Relaxed structures: Ca2AlBiO6

Films of Ca2AlBiO6 with (010) faces were cut to different thicknesses. Each has the bulk's composition, and bare surfaces. Indices refer to the conventional cell of the ordered crystal (P21/c). The in-plane lattice was held at the bulk's, and all atoms relaxed.

Ca2AlBiO6 (P21/c), relaxed in PBEsol:
{"group": "P2_1/c", "cell": {"a": 5.43, "b": 5.568, "c": 9.433, "beta": 124.78}, "sites": [["Al", "2d", 0.5, 0, 0.5], ["Bi", "2a", 0, 0, 0], ["Ca", "4e", 0.265, 0.5525, 0.251], ["O", "4e", 0.1642, 0.5336, 0.7623], ["O", "4e", 0.2627, 0.1925, 0.5501], ["O", "4e", 0.3642, 0.7148, 0.5526]]}

Ca2AlBiO6 (P21/c), relaxed in r2SCAN+D3(BJ)-ATM:
{"group": "P2_1/c", "cell": {"a": 5.424, "b": 5.552, "c": 9.421, "beta": 124.83}, "sites": [["Al", "2d", 0.5, 0, 0.5], ["Bi", "2a", 0, 0, 0], ["Ca", "4e", 0.2638, 0.5507, 0.2509], ["O", "4e", 0.1678, 0.5304, 0.7618], ["O", "4e", 0.261, 0.1936, 0.548], ["O", "4e", 0.3603, 0.7149, 0.5502]]}

The (010) surface of Ca2AlBiO6 (P21/c), 5.6 Å film, relaxed in HSE06:
20
Lattice="5.4275 0.0024 0 -0.0453 7.7358 0 0 0 18.1753" pbc="T T F"
O 4.227 3.793 6.575
O 4.225 0.119 6.938
Ca 5.159 5.91 7.136
Ca 0.073 1.879 7.432
O 2.359 1.858 7.742
Bi 2.863 3.813 8.028
Al 2.924 0.06 8.096
O 3.148 5.832 8.263
O 0.859 4.154 8.363
O 1.097 7.405 8.354
O 3.596 0.287 9.812
O 3.833 3.538 9.822
O 0.457 1.963 9.912
Al 0.187 3.927 10.079
Bi 0.126 7.68 10.147
O 5.05 5.727 10.434
Ca 2.764 5.748 10.743
Ca 2.468 2.041 11.039
O 1.489 3.986 11.238
O 1.491 7.66 11.601

The (010) surface of Ca2AlBiO6 (P21/c), 5.6 Å film, relaxed in PBEsol:
20
Lattice="5.4299 -0.0001 0 -0.0488 7.7476 0 0 0 18.1753" pbc="T T F"
O 4.252 3.795 6.565
O 4.243 0.122 6.943
Ca 5.157 5.917 7.123
Ca 0.066 1.891 7.455
O 2.333 1.842 7.699
Bi 2.858 3.813 8.022
Al 2.922 0.062 8.093
O 3.181 5.855 8.274
O 1.093 7.391 8.332
O 0.825 4.176 8.353
O 3.564 0.302 9.822
O 3.832 3.517 9.843
O 0.491 1.982 9.901
Al 0.183 3.936 10.082
Bi 0.119 7.687 10.153
O 5.024 5.716 10.476
Ca 2.756 5.764 10.72
Ca 2.466 2.043 11.053
O 1.504 3.995 11.232
O 1.513 7.669 11.61

The (010) surface of Ca2AlBiO6 (P21/c), 5.6 Å film, relaxed in r2SCAN:
20
Lattice="5.4375 0.0018 0 -0.0462 7.7517 0 0 0 18.1753" pbc="T T F"
O 4.252 3.796 6.565
O 4.233 0.119 6.934
Ca 5.176 5.921 7.121
Ca 0.066 1.886 7.444
O 2.352 1.851 7.724
Bi 2.865 3.82 8.019
Al 2.924 0.06 8.089
O 3.17 5.854 8.261
O 1.1 7.412 8.342
O 0.842 4.172 8.371
O 3.584 0.297 9.805
O 3.841 3.537 9.833
O 0.474 1.977 9.914
Al 0.183 3.935 10.086
Bi 0.123 7.695 10.156
O 5.048 5.728 10.451
Ca 2.762 5.763 10.732
Ca 2.48 2.044 11.055
O 1.491 3.994 11.241
O 1.511 7.671 11.611

The (010) surface of Ca2AlBiO6 (P21/c), 5.6 Å film, relaxed in r2SCAN+D3(BJ)-ATM:
20
Lattice="5.4238 0.0021 0 -0.0457 7.7324 0 0 0 18.1753" pbc="T T F"
O 4.245 3.787 6.564
O 4.22 0.117 6.924
Ca 5.167 5.907 7.115
Ca 0.063 1.879 7.445
O 2.345 1.846 7.714
Bi 2.857 3.81 8.019
Al 2.916 0.058 8.084
O 3.168 5.842 8.264
O 1.093 7.392 8.341
O 0.84 4.17 8.378
O 3.574 0.304 9.797
O 3.828 3.527 9.834
O 0.479 1.974 9.911
Al 0.181 3.923 10.091
Bi 0.123 7.676 10.156
O 5.034 5.713 10.461
Ca 2.752 5.746 10.731
Ca 2.478 2.039 11.06
O 1.485 3.983 11.251
O 1.51 7.652 11.612

The (010) surface of Ca2AlBiO6 (P21/c), 8.4 Å film, relaxed in HSE06:
30
Lattice="5.4275 0.0024 0 -0.0453 7.7358 0 0 0 20.9591" pbc="T T F"
O 4.373 3.748 6.626
O 4.266 0.164 6.83
Ca 5.199 5.978 7.277
O 2.164 1.818 7.52
Ca 5.349 1.848 7.75
Bi 2.759 3.777 7.776
O 2.925 5.878 7.763
Al 2.846 0.093 7.859
O 0.979 4.205 8.723
O 1.06 7.433 8.685
O 3.665 0.336 9.468
O 3.805 3.533 9.519
Ca 2.603 5.803 10.112
O 0.458 2.02 10.362
Bi 0 0 10.48
Al -0.023 3.868 10.48
O 4.924 5.718 10.597
Ca 2.779 1.935 10.847
O 1.578 4.205 11.44
O 1.717 7.402 11.492
O 4.403 3.533 12.236
O 4.323 0.305 12.274
Al 2.536 7.646 13.1
O 2.458 1.861 13.196
Bi 2.623 3.961 13.183
Ca 0.033 5.89 13.21
O 3.219 5.92 13.439
Ca 0.183 1.761 13.682
O 1.116 7.575 14.129
O 1.009 3.99 14.333

The (010) surface of Ca2AlBiO6 (P21/c), 8.4 Å film, relaxed in PBEsol:
30
Lattice="5.4299 -0.0001 0 -0.0488 7.7476 0 0 0 20.9591" pbc="T T F"
O 4.451 3.746 6.647
O 4.285 0.161 6.854
Ca 5.217 5.964 7.27
O 2.117 1.799 7.485
Bi 2.752 3.776 7.737
O 2.953 5.906 7.699
Ca 5.332 1.864 7.814
Al 2.832 0.1 7.858
O 1.069 7.405 8.664
O 0.972 4.275 8.784
O 3.64 0.37 9.474
O 3.8 3.514 9.507
Ca 2.585 5.787 10.078
O 0.505 2.032 10.328
Bi 0 0 10.48
Al -0.024 3.874 10.48
O 4.876 5.715 10.631
Ca 2.796 1.961 10.881
O 1.581 4.234 11.452
O 1.741 7.378 11.485
O 4.409 3.473 12.175
O 4.312 0.343 12.295
Ca 0.049 5.883 13.145
Al 2.549 7.647 13.101
Bi 2.629 3.972 13.222
O 2.428 1.842 13.26
O 3.264 5.948 13.474
Ca 0.164 1.783 13.689
O 1.096 7.587 14.105
O 0.93 4.001 14.312

The (010) surface of Ca2AlBiO6 (P21/c), 8.4 Å film, relaxed in r2SCAN:
30
Lattice="5.4375 0.0018 0 -0.0462 7.7517 0 0 0 20.9591" pbc="T T F"
O 4.432 3.756 6.632
O 4.28 0.172 6.843
Ca 5.228 5.983 7.263
O 2.147 1.811 7.518
Bi 2.76 3.788 7.743
O 2.947 5.908 7.719
Ca 5.347 1.869 7.799
Al 2.844 0.099 7.858
O 1.073 7.43 8.673
O 0.981 4.253 8.767
O 3.659 0.35 9.467
O 3.815 3.533 9.502
Ca 2.598 5.796 10.098
O 0.478 2.032 10.344
Bi 0 0 10.48
Al -0.023 3.876 10.48
O 4.913 5.722 10.615
Ca 2.794 1.957 10.861
O 1.576 4.22 11.457
O 1.733 7.404 11.492
O 4.41 3.501 12.192
O 4.318 0.324 12.286
Al 2.547 7.655 13.101
O 2.444 1.846 13.24
Bi 2.632 3.965 13.216
Ca 0.044 5.884 13.16
O 3.244 5.943 13.441
Ca 0.163 1.77 13.696
O 1.111 7.582 14.116
O 0.959 3.998 14.327

The (010) surface of Ca2AlBiO6 (P21/c), 8.4 Å film, relaxed in r2SCAN+D3(BJ)-ATM:
30
Lattice="5.4238 0.0021 0 -0.0457 7.7324 0 0 0 20.9591" pbc="T T F"
O 4.427 3.746 6.636
O 4.275 0.173 6.847
Ca 5.222 5.967 7.269
O 2.138 1.804 7.515
Bi 2.751 3.778 7.742
O 2.936 5.894 7.715
Ca 5.331 1.867 7.814
Al 2.837 0.098 7.858
O 1.07 7.409 8.68
O 0.978 4.244 8.772
O 3.649 0.352 9.466
O 3.804 3.522 9.5
Ca 2.59 5.781 10.096
O 0.48 2.028 10.345
Bi 0 0 10.48
Al -0.023 3.866 10.48
O 4.898 5.707 10.615
Ca 2.788 1.954 10.864
O 1.574 4.212 11.459
O 1.729 7.382 11.493
O 4.4 3.491 12.187
O 4.308 0.325 12.28
Ca 0.047 5.867 13.145
Al 2.541 7.637 13.101
O 2.442 1.84 13.244
Bi 2.627 3.956 13.217
O 3.24 5.93 13.444
Ca 0.156 1.767 13.69
O 1.103 7.562 14.112
O 0.951 3.988 14.323

The (010) surface of Ca2AlBiO6 (P21/c), 11.1 Å film, relaxed in HSE06:
40
Lattice="5.4275 0.0024 0 -0.0453 7.7358 0 0 0 23.743" pbc="T T F"
O 4.392 3.762 6.608
O 4.305 0.159 6.866
Ca 5.225 5.965 7.309
O 2.194 1.817 7.505
Ca 5.38 1.874 7.715
Bi 2.783 3.78 7.773
O 2.953 5.873 7.794
Al 2.879 0.09 7.884
O 1.003 4.204 8.73
O 1.102 7.422 8.699
O 3.663 0.315 9.508
O 3.829 3.5 9.489
Ca 2.619 5.803 10.187
O 0.514 2.018 10.285
Al 0.007 3.834 10.439
Bi 0.042 0.024 10.457
O 4.961 5.715 10.548
Ca 2.777 1.94 10.871
O 1.587 4.192 11.518
O 1.653 7.362 11.654
O 4.389 3.495 12.089
O 4.323 0.325 12.225
Ca 0.04 5.806 12.872
O 2.27 1.846 13.195
Bi 2.733 3.893 13.286
Al 2.698 7.703 13.304
O 3.205 5.887 13.458
Ca 5.355 1.936 13.556
O 0.927 4.181 14.235
O 1.093 7.366 14.254
O 3.739 0.337 15.013
O 3.839 3.555 15.044
O 0.262 2.004 15.949
Al 0.143 3.956 15.859
Ca 2.644 5.741 16.028
Bi 0.046 7.647 15.97
O 4.885 5.686 16.238
Ca 2.534 2.096 16.434
O 1.569 4.025 16.877
O 1.655 7.629 17.135

The (010) surface of Ca2AlBiO6 (P21/c), 11.1 Å film, relaxed in PBEsol:
40
Lattice="5.4299 -0.0001 0 -0.0488 7.7476 0 0 0 23.743" pbc="T T F"
O 4.476 3.762 6.628
O 4.335 0.159 6.892
Ca 5.248 5.955 7.305
O 2.158 1.794 7.462
Bi 2.779 3.781 7.727
O 2.972 5.904 7.701
Ca 5.375 1.892 7.769
Al 2.869 0.097 7.873
O 1.115 7.39 8.686
O 0.999 4.278 8.777
O 3.622 0.318 9.517
O 3.815 3.481 9.48
Ca 2.589 5.805 10.135
O 0.548 2.035 10.222
Al -0.003 3.844 10.428
Bi 0.034 0.027 10.463
O 4.907 5.708 10.556
Ca 2.778 1.947 10.88
O 1.58 4.223 11.501
O 1.664 7.328 11.67
O 4.404 3.454 12.073
O 4.32 0.349 12.242
Ca 0.039 5.821 12.863
O 2.216 1.834 13.187
Bi 2.725 3.901 13.28
Al 2.688 7.718 13.315
O 3.238 5.909 13.521
Ca 5.328 1.931 13.608
O 0.883 4.192 14.226
O 1.076 7.355 14.263
O 3.739 0.404 14.965
O 3.854 3.516 15.057
Al 0.13 3.971 15.87
O 0.281 2.03 16.042
Ca 2.635 5.765 15.974
Bi 0.039 7.655 16.016
O 4.849 5.668 16.281
Ca 2.557 2.081 16.438
O 1.596 4.032 16.851
O 1.736 7.636 17.115

The (010) surface of Ca2AlBiO6 (P21/c), 11.1 Å film, relaxed in r2SCAN:
40
Lattice="5.4375 0.0018 0 -0.0462 7.7517 0 0 0 23.743" pbc="T T F"
O 4.453 3.766 6.613
O 4.325 0.164 6.876
Ca 5.256 5.969 7.296
O 2.181 1.802 7.498
Bi 2.783 3.789 7.734
O 2.967 5.902 7.731
Ca 5.382 1.89 7.761
Al 2.88 0.092 7.874
O 1.117 7.414 8.694
O 1.005 4.251 8.764
O 3.651 0.313 9.504
O 3.832 3.501 9.471
Ca 2.605 5.807 10.155
O 0.522 2.031 10.255
Al -0.001 3.845 10.432
Bi 0.036 0.022 10.463
O 4.942 5.715 10.552
Ca 2.779 1.947 10.865
O 1.581 4.208 11.507
O 1.663 7.355 11.667
O 4.405 3.481 12.076
O 4.323 0.333 12.236
Ca 0.037 5.822 12.878
O 2.247 1.838 13.191
Bi 2.732 3.899 13.28
Al 2.694 7.722 13.311
O 3.218 5.908 13.488
Ca 5.347 1.932 13.588
O 0.909 4.188 14.239
O 1.09 7.376 14.272
O 3.747 0.376 14.979
O 3.859 3.54 15.049
Al 0.138 3.967 15.869
O 0.271 2.025 16.012
Ca 2.64 5.765 15.982
Bi 0.041 7.664 16.009
O 4.877 5.679 16.245
Ca 2.561 2.092 16.447
O 1.584 4.039 16.867
O 1.711 7.641 17.13

The (010) surface of Ca2AlBiO6 (P21/c), 11.1 Å film, relaxed in r2SCAN+D3(BJ)-ATM:
40
Lattice="5.4238 0.0021 0 -0.0457 7.7324 0 0 0 23.743" pbc="T T F"
O 4.447 3.756 6.62
O 4.319 0.165 6.881
Ca 5.249 5.953 7.304
O 2.172 1.796 7.499
Bi 2.774 3.779 7.736
O 2.957 5.889 7.729
Ca 5.366 1.886 7.778
Al 2.871 0.091 7.876
O 1.114 7.394 8.702
O 1.001 4.242 8.771
O 3.642 0.315 9.505
O 3.82 3.491 9.474
Ca 2.598 5.792 10.156
O 0.524 2.027 10.258
Al -0.002 3.836 10.435
Bi 0.037 0.022 10.467
O 4.927 5.7 10.555
Ca 2.773 1.942 10.868
O 1.578 4.2 11.508
O 1.661 7.335 11.668
O 4.396 3.47 12.075
O 4.313 0.335 12.235
Ca 0.038 5.807 12.875
O 2.237 1.833 13.188
Bi 2.726 3.889 13.276
Al 2.687 7.704 13.308
O 3.213 5.894 13.485
Ca 5.333 1.927 13.587
O 0.907 4.18 14.238
O 1.085 7.357 14.269
O 3.735 0.377 14.972
O 3.848 3.529 15.041
Al 0.137 3.956 15.867
O 0.267 2.022 16.014
Ca 2.631 5.752 15.965
Bi 0.039 7.644 16.007
O 4.861 5.663 16.244
Ca 2.56 2.085 16.439
O 1.584 4.03 16.862
O 1.712 7.621 17.123
